Relaxed structures: SnGeSe4

In SnGeSe4, one Sn atom in 4 was replaced by Al or Ga. All runs used one cell of 24 atoms, in which the atoms and the lattice relaxed.

SnGeSe4 (P-3m1), relaxed in rev-vdW-DF2 (VASP):
{"group": "P-3m1", "cell": {"a": 3.761, "c": 11.927}, "sites": [["Ge", "1a", 0, 0, 0], ["Se", "2d", "1/3", "2/3", 0.3626], ["Se", "2d", "1/3", "2/3", 0.8756], ["Sn", "1b", 0, 0, 0.5]]}

SnGeSe4 (P-3m1), relaxed in LDA (CP2K):
{"group": "P-3m1", "cell": {"a": 3.704, "c": 11.557}, "sites": [["Ge", "1a", 0, 0, 0], ["Se", "2d", "1/3", "2/3", 0.126], ["Se", "2d", "1/3", "2/3", 0.6388], ["Sn", "1b", 0, 0, 0.5]]}

Al substituting for Sn in SnGeSe4 (P-3m1), 1 in 4, relaxed in rev-vdW-DF2 (VASP):
{"group": "P-3m1", "cell": {"a": 7.503, "c": 11.538}, "sites": [["Al", "1b", 0, 0, 0.5], ["Ge", "1a", 0, 0, 0], ["Ge", "3e", 0, 0.5, 0], ["Se", "2d", "1/3", "2/3", 0.3569], ["Se", "2d", "1/3", "2/3", 0.8716], ["Se", "6i", 0.1591, 0.3183, 0.6353], ["Se", "6i", 0.1662, 0.3324, 0.1291], ["Sn", "3f", 0, 0.5, 0.5]]}

Al substituting for Sn in SnGeSe4 (P-3m1), 1 in 4, relaxed in LDA (CP2K):
{"group": "P-3m1", "cell": {"a": 7.399, "c": 11.166}, "sites": [["Al", "1b", 0, 0, 0.5], ["Ge", "1a", 0, 0, 0], ["Ge", "3e", 0, 0.5, 0], ["Se", "2d", "1/3", "2/3", 0.3556], ["Se", "2d", "1/3", "2/3", 0.8701], ["Se", "6i", 0.1596, 0.3193, 0.6372], ["Se", "6i", 0.1663, 0.3326, 0.1307], ["Sn", "3f", 0, 0.5, 0.5]]}

Ga substituting for Sn in SnGeSe4 (P-3m1), 1 in 4, relaxed in rev-vdW-DF2 (VASP):
{"group": "P-3m1", "cell": {"a": 7.527, "c": 11.458}, "sites": [["Ga", "1b", 0, 0, 0.5], ["Ge", "1a", 0, 0, 0], ["Ge", "3e", 0, 0.5, 0], ["Se", "2d", "1/3", "2/3", 0.3564], ["Se", "2d", "1/3", "2/3", 0.8702], ["Se", "6i", 0.1613, 0.3226, 0.6375], ["Se", "6i", 0.1663, 0.3326, 0.1294], ["Sn", "3f", 0, 0.5, 0.5]]}

Ga substituting for Sn in SnGeSe4 (P-3m1), 1 in 4, relaxed in LDA (CP2K):
{"group": "P-3m1", "cell": {"a": 7.422, "c": 11.081}, "sites": [["Ga", "1b", 0, 0, 0.5], ["Ge", "1a", 0, 0, 0], ["Ge", "3e", 0, 0.5, 0], ["Se", "2d", "1/3", "2/3", 0.3549], ["Se", "2d", "1/3", "2/3", 0.8682], ["Se", "6i", 0.1615, 0.3229, 0.6394], ["Se", "6i", 0.1664, 0.3328, 0.1311], ["Sn", "3f", 0, 0.5, 0.5]]}
